Orthorhombic Ni2PtAg from first principles

This crystal was built from Co2PtAg (Pmmm; itself made from CoPt by substitution) by replacing Co by Ni.

How was it computed?
PBE: plane-wave DFT (VASP), gave the structure
MACE-MPA-0: machine-learned potential, relaxed for itself

Computing times, on virtual CPUs of a shared server
Method | k-points | One run
PBE (VASP) | 15×10×7 | 2.9 min on 2 CPUs
MACE-MPA-0 | n/a | under 1 s on 1 CPU
One run is the wall time to compute the 4-atom cell from scratch, at fixed geometry with those k-points, plus any analysis of its bands, orbitals and charges, which differs between methods.

The plasma energy is the unscreened one, from the bands' slopes on the Fermi surface, which was sampled on a fine grid of its own, and not on the k-mesh. It is not the plasmon's energy, which is shifted by transitions between bands. Among metals that have been measured, Drude fits to optical data mostly come within 10% of such values for simple and noble metals. They are up to about 40% lower for transition metals and their compounds, and lower still for strongly correlated ones. The mean over directions is a root mean square. Spin-orbit coupling can matter with Pt: in tests on metals with 5d elements, it lowered the plasma energy by 5% typically and 17% at most. Bulk Ni2PtAg was computed with parallel spins. At its relaxed geometry under PBE, the lower of two antiparallel starts ends about 30 meV per magnetic atom higher, and no other order was tried.

What does the calculation predict?
Formation energy (eV/atom): PBE gives 0.071, MACE-MPA-0 gives 0.083
Spin moment per atom (μB): PBE gives 0.37
Volume per atom (Å³): PBE gives 13.89, MACE-MPA-0 gives 13.99
Drude plasma energy (mean over directions), in eV: PBE gives 4.83

It has no band gap in PBE, and the states at the Fermi level are mainly Ni d.

What is known of its stability?
At 0 K, MACE-MPA-0 finds no imaginary vibration in a supercell of 64 atoms. In PBE it is unstable against its elements.

Where are the atoms?
The crystal is orthorhombic (Pmmm). Its primitive cell in fractional coordinates:
a, b, c = 2.732, 3.653, 5.57 Å; α, β, γ = 90°, 90°, 90°
Ni 0 0 0.7708
Ni 0 0 0.2292
Ag 0.5 0.5 0.5
Pt 0.5 0.5 0